Relaxed structures: Cd7ZnSe5Te3

One point defect at a time was put into Cd7ZnSe5Te3: Te-on-Se antisite (site 3 of 5); Te-on-Cd antisite (site 7 of 7); O interstitial. The perfect cell has 48 atoms. Its lattice was held, and the atoms relaxed.

Cd7ZnSe5Te3 (P3m1), relaxed in HSE06:
{"group": "P3m1", "cell": {"a": 4.416, "c": 28.96}, "sites": [["Cd", "1a", 0, 0, 0.3714], ["Cd", "1a", 0, 0, 0.6279], ["Cd", "1a", 0, 0, 0.8855], ["Cd", "1c", "2/3", "1/3", 0.0062], ["Cd", "1c", "2/3", "1/3", 0.2348], ["Cd", "1c", "2/3", "1/3", 0.5074], ["Cd", "1c", "2/3", "1/3", 0.749], ["Se", "1a", 0, 0, 0.2061], ["Se", "1a", 0, 0, 0.7199], ["Se", "1a", 0, 0, 0.9771], ["Se", "1c", "2/3", "1/3", 0.0983], ["Se", "1c", "2/3", "1/3", 0.599], ["Te", "1a", 0, 0, 0.4688], ["Te", "1c", "2/3", "1/3", 0.3328], ["Te", "1c", "2/3", "1/3", 0.8469], ["Zn", "1a", 0, 0, 0.1208]]}

Cd7ZnSe5Te3 (P3m1), relaxed in PBEsol:
{"group": "P3m1", "cell": {"a": 4.365, "c": 28.679}, "sites": [["Cd", "1a", 0, 0, 0.1142], ["Cd", "1a", 0, 0, 0.372], ["Cd", "1a", 0, 0, 0.6285], ["Cd", "1c", "2/3", "1/3", 0.2509], ["Cd", "1c", "2/3", "1/3", 0.4924], ["Cd", "1c", "2/3", "1/3", 0.7655], ["Cd", "1c", "2/3", "1/3", 0.9936], ["Se", "1a", 0, 0, 0.0227], ["Se", "1a", 0, 0, 0.2801], ["Se", "1a", 0, 0, 0.7943], ["Se", "1c", "2/3", "1/3", 0.401], ["Se", "1c", "2/3", "1/3", 0.9014], ["Te", "1a", 0, 0, 0.5314], ["Te", "1c", "2/3", "1/3", 0.1531], ["Te", "1c", "2/3", "1/3", 0.6676], ["Zn", "1a", 0, 0, 0.8796]]}

A neutral Te-on-Se antisite (site 3 of 5) in Cd7ZnSe5Te3 (P3m1), 48-atom cell, relaxed in HSE06:
{"group": "P31m", "cell": {"a": 7.648, "c": 28.96}, "sites": [["Cd", "1a", 0, 0, 0.3713], ["Cd", "1a", 0, 0, 0.6234], ["Cd", "1a", 0, 0, 0.8849], ["Cd", "2b", "1/3", "2/3", 0.3701], ["Cd", "2b", "1/3", "2/3", 0.627], ["Cd", "2b", "1/3", "2/3", 0.8881], ["Cd", "3c", 0, 0.6506, 0.7512], ["Cd", "3c", 0, 0.6647, 0.5058], ["Cd", "3c", 0, 0.6667, 0.2345], ["Cd", "3c", 0, 0.6687, 0.0071], ["Se", "1a", 0, 0, 0.2063], ["Se", "1a", 0, 0, 0.9769], ["Se", "2b", "1/3", "2/3", 0.2062], ["Se", "2b", "1/3", "2/3", 0.7192], ["Se", "2b", "1/3", "2/3", 0.9791], ["Se", "3c", 0, 0.664, 0.5972], ["Se", "3c", 0, 0.6672, 0.0989], ["Te", "1a", 0, 0, 0.4684], ["Te", "1a", 0, 0, 0.7203], ["Te", "2b", "1/3", "2/3", 0.4672], ["Te", "3c", 0, 0.6631, 0.8488], ["Te", "3c", 0, 0.6676, 0.3322], ["Zn", "1a", 0, 0, 0.1213], ["Zn", "2b", "1/3", "2/3", 0.1211]]}

A neutral Te-on-Se antisite (site 3 of 5) in Cd7ZnSe5Te3 (P3m1), 48-atom cell, relaxed in PBEsol:
{"group": "P31m", "cell": {"a": 7.561, "c": 28.679}, "sites": [["Cd", "1a", 0, 0, 0.3715], ["Cd", "1a", 0, 0, 0.6235], ["Cd", "1a", 0, 0, 0.8849], ["Cd", "2b", "1/3", "2/3", 0.37], ["Cd", "2b", "1/3", "2/3", 0.627], ["Cd", "2b", "1/3", "2/3", 0.8886], ["Cd", "3c", 0, 0.3308, 0.0073], ["Cd", "3c", 0, 0.3333, 0.2343], ["Cd", "3c", 0, 0.3356, 0.5059], ["Cd", "3c", 0, 0.3497, 0.7514], ["Se", "1a", 0, 0, 0.2059], ["Se", "1a", 0, 0, 0.9768], ["Se", "2b", "1/3", "2/3", 0.2058], ["Se", "2b", "1/3", "2/3", 0.7191], ["Se", "2b", "1/3", "2/3", 0.9795], ["Se", "3c", 0, 0.3328, 0.0993], ["Se", "3c", 0, 0.336, 0.5972], ["Te", "1a", 0, 0, 0.4684], ["Te", "1a", 0, 0, 0.7204], ["Te", "2b", "1/3", "2/3", 0.4669], ["Te", "3c", 0, 0.332, 0.3319], ["Te", "3c", 0, 0.3374, 0.8488], ["Zn", "1a", 0, 0, 0.1209], ["Zn", "2b", "1/3", "2/3", 0.1206]]}

A neutral Te-on-Se antisite (site 3 of 5) in Cd7ZnSe5Te3 (P3m1), 48-atom cell, relaxed in r2SCAN:
{"group": "P31m", "cell": {"a": 7.631, "c": 28.932}, "sites": [["Cd", "1a", 0, 0, 0.1148], ["Cd", "1a", 0, 0, 0.3766], ["Cd", "1a", 0, 0, 0.6287], ["Cd", "2b", "1/3", "2/3", 0.1114], ["Cd", "2b", "1/3", "2/3", 0.373], ["Cd", "2b", "1/3", "2/3", 0.6301], ["Cd", "3c", 0, 0.6502, 0.2486], ["Cd", "3c", 0, 0.6644, 0.494], ["Cd", "3c", 0, 0.6667, 0.766], ["Cd", "3c", 0, 0.6689, 0.9926], ["Se", "1a", 0, 0, 0.0229], ["Se", "1a", 0, 0, 0.7943], ["Se", "2b", "1/3", "2/3", 0.0204], ["Se", "2b", "1/3", "2/3", 0.2809], ["Se", "2b", "1/3", "2/3", 0.7944], ["Se", "3c", 0, 0.6639, 0.4028], ["Se", "3c", 0, 0.6672, 0.9007], ["Te", "1a", 0, 0, 0.2797], ["Te", "1a", 0, 0, 0.5316], ["Te", "2b", "1/3", "2/3", 0.5331], ["Te", "3c", 0, 0.6628, 0.1511], ["Te", "3c", 0, 0.6679, 0.6683], ["Zn", "1a", 0, 0, 0.8789], ["Zn", "2b", "1/3", "2/3", 0.8791]]}

A neutral Te-on-Cd antisite (site 7 of 7) in Cd7ZnSe5Te3 (P3m1), 48-atom cell, relaxed in HSE06:
48
Lattice="6.6236 -3.8241 0 0 -7.6482 0 0 0 -28.9598" pbc="T T T"
Cd 6.581 -6.243 -28.795
Cd 4.508 -2.646 -28.795
Te 2.953 -5.935 -28.521
Se 4.418 -10.171 -26.109
Se 0.016 -2.548 -26.108
Se 2.22 -6.358 -25.947
Zn 6.559 -3.852 -25.461
Zn 4.52 -7.67 -25.391
Zn 2.233 -3.711 -25.392
Se 0.011 -7.632 -22.986
Se 4.445 -7.637 -22.938
Se 2.223 -3.79 -22.939
Cd 2.219 -6.357 -22.16
Cd 4.445 -10.186 -22.111
Cd 0.016 -2.515 -22.111
Te 4.414 -10.196 -19.289
Te 2.199 -6.37 -19.324
Te 6.618 -6.364 -19.29
Cd 0.003 -7.639 -18.177
Cd 4.401 -7.639 -18.192
Cd 2.201 -3.829 -18.191
Te 4.391 -7.657 -15.382
Te 2.184 -3.833 -15.381
Te 6.6 -3.832 -15.371
Cd 2.186 -6.381 -14.266
Cd 6.599 -6.386 -14.264
Cd 4.388 -2.557 -14.264
Se 2.17 -6.393 -11.627
Se 6.584 -6.395 -11.622
Se 4.375 -2.568 -11.622
Cd 4.372 -7.667 -10.785
Cd 2.168 -3.848 -10.786
Cd 6.586 -3.843 -10.792
Se 4.353 -7.673 -8.133
Se 2.154 -3.863 -8.134
Se 6.579 -3.848 -8.142
Cd 2.155 -6.402 -7.254
Cd 6.57 -6.399 -7.319
Cd 4.365 -2.581 -7.319
Te 6.526 -6.416 -4.496
Te 4.33 -2.613 -4.496
Te 2.058 -6.461 -4.427
Cd 4.314 -7.704 -3.417
Cd 2.108 -3.885 -3.418
Cd 6.452 -3.923 -3.259
Se 4.624 -7.762 -0.76
Se 2.212 -3.578 -0.761
Se 0.014 -7.638 -0.691

A neutral Te-on-Cd antisite (site 7 of 7) in Cd7ZnSe5Te3 (P3m1), 48-atom cell, relaxed in r2SCAN:
48
Lattice="6.6087 -3.8155 0 0 -7.6311 0 0 0 -28.9316" pbc="T T T"
Cd 6.563 -6.212 -28.748
Cd 4.51 -2.65 -28.749
Te 2.972 -5.908 -28.493
Se 4.399 -10.151 -26.071
Se 0.009 -2.548 -26.071
Se 2.203 -6.35 -25.913
Zn 4.498 -7.657 -25.371
Zn 6.541 -3.845 -25.443
Zn 2.219 -3.711 -25.373
Se 0.006 -7.616 -22.982
Se 4.429 -7.622 -22.932
Se 2.213 -3.783 -22.933
Cd 2.209 -6.344 -22.151
Cd 4.43 -10.165 -22.104
Cd 0.011 -2.51 -22.104
Te 2.191 -6.356 -19.319
Te 6.6 -6.348 -19.286
Te 4.402 -2.541 -19.286
Cd 0 -7.621 -18.159
Cd 4.389 -7.621 -18.178
Cd 2.194 -3.82 -18.178
Te 4.384 -7.638 -15.372
Te 2.181 -3.823 -15.372
Te 6.587 -3.823 -15.358
Cd 2.185 -6.365 -14.247
Cd 6.587 -6.371 -14.244
Cd 4.38 -2.549 -14.244
Se 2.169 -6.377 -11.613
Se 6.573 -6.38 -11.606
Se 4.368 -2.562 -11.606
Cd 4.366 -7.649 -10.771
Cd 2.166 -3.839 -10.772
Cd 6.576 -3.833 -10.781
Se 4.349 -7.655 -8.124
Se 2.154 -3.854 -8.124
Se 6.572 -3.837 -8.135
Cd 6.561 -6.382 -7.31
Cd 4.363 -2.575 -7.311
Cd 2.157 -6.386 -7.241
Te 6.501 -6.405 -4.491
Te 4.313 -2.615 -4.492
Te 2.039 -6.454 -4.419
Cd 4.292 -7.694 -3.406
Cd 2.092 -3.884 -3.406
Cd 6.423 -3.923 -3.236
Se 4.64 -7.757 -0.762
Se 2.208 -3.542 -0.762
Se 0.047 -7.602 -0.675

A neutral O interstitial in Cd7ZnSe5Te3 (P3m1), 48-atom cell, relaxed in HSE06:
49
Lattice="6.6236 -3.8241 0 0 -7.6482 0 0 0 -28.9598" pbc="T T T"
Cd 6.619 -6.39 -28.862
Cd 4.42 -2.551 -28.862
Cd 2.218 -6.389 -28.825
Se 4.45 -10.211 -26.21
Se 2.243 -6.403 -26.168
Se 0.02 -2.586 -26.21
Zn 2.249 -3.814 -25.57
Zn 0.003 -0.055 -25.57
Zn 4.458 -7.682 -25.534
Se 4.504 -7.709 -23.053
Se 2.284 -3.82 -23.126
Se 0.026 -0.082 -23.126
Cd 2.275 -6.422 -22.468
Cd 0.095 -2.603 -22.261
Cd 4.502 -2.618 -22.261
O 1.612 -6.039 -20.508
Te 4.423 -2.627 -19.389
Te 0.063 -2.531 -19.389
Te 2.132 -6.339 -18.714
Cd 4.542 -7.731 -18.326
Cd 6.458 -3.94 -18.017
Cd 2.218 -3.637 -18.017
Te 4.318 -7.601 -15.45
Te 6.456 -3.791 -15.222
Te 2.087 -3.71 -15.222
Cd 2.122 -6.333 -14.285
Cd 4.292 -10.062 -14.15
Cd 6.436 -6.348 -14.15
Se 2.131 -6.338 -11.622
Se 4.327 -10.137 -11.524
Se 6.519 -6.341 -11.524
Cd 6.553 -11.421 -10.76
Cd 2.12 -3.803 -10.76
Cd 4.305 -7.594 -10.7
Se 4.342 -7.615 -8.062
Se 2.139 -3.799 -8.106
Se 6.56 -3.791 -8.106
Cd 2.13 -6.338 -7.258
Cd 6.564 -6.338 -7.276
Cd 4.348 -2.53 -7.276
Te 6.6 -6.363 -4.453
Te 4.387 -2.549 -4.453
Te 2.172 -6.362 -4.444
Cd 4.389 -7.642 -3.37
Cd 2.18 -3.816 -3.341
Cd 6.595 -3.818 -3.341
Se 4.412 -7.655 -0.729
Se 2.211 -3.839 -0.704
Se 0.007 -0.009 -0.704

A neutral O interstitial in Cd7ZnSe5Te3 (P3m1), 48-atom cell, relaxed in PBEsol:
49
Lattice="6.5476 -3.7803 0 0 -7.5605 0 0 0 -28.6792" pbc="T T T"
Cd 4.39 -10.09 -28.566
Cd 0.013 -2.551 -28.566
Cd 2.215 -6.328 -28.537
Se 4.422 -10.103 -25.936
Se 2.24 -6.343 -25.901
Se 0.04 -2.572 -25.936
Zn 4.422 -7.603 -25.277
Zn 2.245 -3.79 -25.33
Zn 0.032 -0.063 -25.33
Se 2.285 -3.8 -22.906
Se 0.06 -0.092 -22.906
Se 4.469 -7.63 -22.813
Cd 2.271 -6.36 -22.201
Cd 0.123 -2.586 -22.049
Cd 4.476 -2.608 -22.049
O 1.499 -5.915 -20.291
Te 4.448 -2.661 -19.217
Te 0.155 -2.535 -19.217
Te 2.144 -6.287 -18.524
Cd 4.543 -7.673 -18.245
Cd 6.444 -3.956 -17.806
Cd 2.275 -3.616 -17.806
Te 4.199 -7.474 -15.393
Te 6.306 -3.708 -15.058
Te 1.991 -3.621 -15.058
Cd 2.047 -6.232 -14.171
Cd 4.166 -9.866 -14.017
Cd 6.254 -6.25 -14.017
Se 2.079 -6.25 -11.532
Se 4.244 -9.992 -11.418
Se 6.402 -6.254 -11.418
Cd 6.449 -11.269 -10.677
Cd 2.063 -3.745 -10.677
Cd 4.217 -7.484 -10.581
Se 4.27 -7.515 -7.97
Se 2.095 -3.746 -8.043
Se 6.466 -3.735 -8.043
Cd 6.475 -6.251 -7.209
Cd 2.078 -6.249 -7.182
Cd 4.278 -2.495 -7.209
Te 2.154 -6.293 -4.397
Te 6.539 -6.294 -4.415
Te 4.348 -2.53 -4.415
Cd 4.352 -7.562 -3.337
Cd 2.168 -3.776 -3.293
Cd 6.529 -3.784 -3.293
Se 4.382 -7.579 -0.721
Se 2.206 -3.805 -0.683
Se 0.025 -0.021 -0.683

A neutral O interstitial in Cd7ZnSe5Te3 (P3m1), 48-atom cell, relaxed in r2SCAN:
49
Lattice="6.6087 -3.8155 0 0 -7.6311 0 0 0 -28.9316" pbc="T T T"
Cd 4.419 -10.179 -28.818
Cd 2.223 -6.38 -28.785
Cd 0.002 -2.567 -28.818
Se 4.453 -10.192 -26.167
Se 0.03 -2.59 -26.167
Se 2.251 -6.396 -26.129
Zn 4.455 -7.669 -25.498
Zn 2.257 -3.815 -25.544
Zn 0.018 -0.061 -25.544
Se 2.295 -3.822 -23.114
Se 0.044 -0.091 -23.114
Se 4.5 -7.695 -23.026
Cd 2.277 -6.411 -22.427
Cd 0.112 -2.608 -22.251
Cd 4.509 -2.622 -22.251
O 1.55 -5.992 -20.487
Te 4.452 -2.659 -19.39
Te 0.115 -2.54 -19.39
Te 2.145 -6.335 -18.708
Cd 4.563 -7.731 -18.377
Cd 6.475 -3.962 -17.983
Cd 2.255 -3.64 -17.983
Te 4.277 -7.566 -15.493
Te 6.405 -3.764 -15.198
Te 2.048 -3.679 -15.198
Cd 2.099 -6.308 -14.283
Cd 4.246 -9.995 -14.136
Cd 6.365 -6.325 -14.136
Se 2.115 -6.318 -11.622
Se 4.302 -10.1 -11.514
Se 6.484 -6.321 -11.514
Cd 6.526 -11.385 -10.76
Cd 2.1 -3.788 -10.76
Cd 4.277 -7.566 -10.678
Se 2.124 -3.786 -8.107
Se 6.536 -3.776 -8.107
Se 4.32 -7.591 -8.045
Cd 6.542 -6.316 -7.271
Cd 4.327 -2.522 -7.271
Cd 2.11 -6.315 -7.246
Te 2.167 -6.348 -4.434
Te 6.59 -6.349 -4.449
Te 4.379 -2.547 -4.449
Cd 4.383 -7.627 -3.359
Cd 2.178 -3.807 -3.322
Cd 6.581 -3.813 -3.322
Se 4.411 -7.643 -0.721
Se 2.215 -3.835 -0.688
Se 0.015 -0.015 -0.688
